Crystal record: HfZrMoC3 (P3m1)

This crystal was modelled from HfZrTiC3 (P3m1; itself made from HfC by substitution) by replacing Ti by Mo.

The geometry is from PBEsol (420 eV cutoff) under symmetry constraints. Values from the machine-learned potential PET-OMAD-S and r2SCAN follow a separate relaxation.

Computing times, on virtual CPUs of a shared Intel Xeon (Granite Rapids) server
Method | k-points | One run
PBEsol | 14×14×5 | 68 s on 1 CPU
r2SCAN | 14×14×5 | 50 s on 1 CPU
PET-OMAD-S | n/a | 1.1 s on 1 CPU
One run is the wall time to compute the 6-atom cell from scratch, at fixed geometry with those k-points, plus any analysis of its bands, orbitals and charges, which differs between methods.

The density of states is a broadened average over interpolated bands, and can be 20% or more from the value at the Fermi level itself. The formation energy's elemental references include diamond-cubic C.

Property | PBEsol | PET-OMAD-S | r2SCAN
Formation energy (eV/atom) | −0.660 | −0.668 | −0.739
Volume per atom (Å³) | 11.58 | 11.56 | 11.84
Bulk modulus (GPa) | n/a | 256 | n/a
Density of states at E_F (states/eV per atom) | 0.26 | n/a | 0.23

It has no band gap in PBEsol, and the states at the Fermi level are mainly Mo d and C p.

At 0 K, PET-OMAD-S finds it unstable, with imaginary vibration in a supercell of 24 atoms (down to 136i cm⁻¹).

Trigonal, P3m1 (No. 156), with a = 3.203 Å, c = 7.822 Å
C 1b (1/3, 2/3, 0.178), 1a (0, 0, 0.485), 1c (2/3, 1/3, 0.837)
Mo 1c (2/3, 1/3, 0.333)
Zr 1b (1/3, 2/3, 0.659)
Hf 1a (0, 0, 0.008)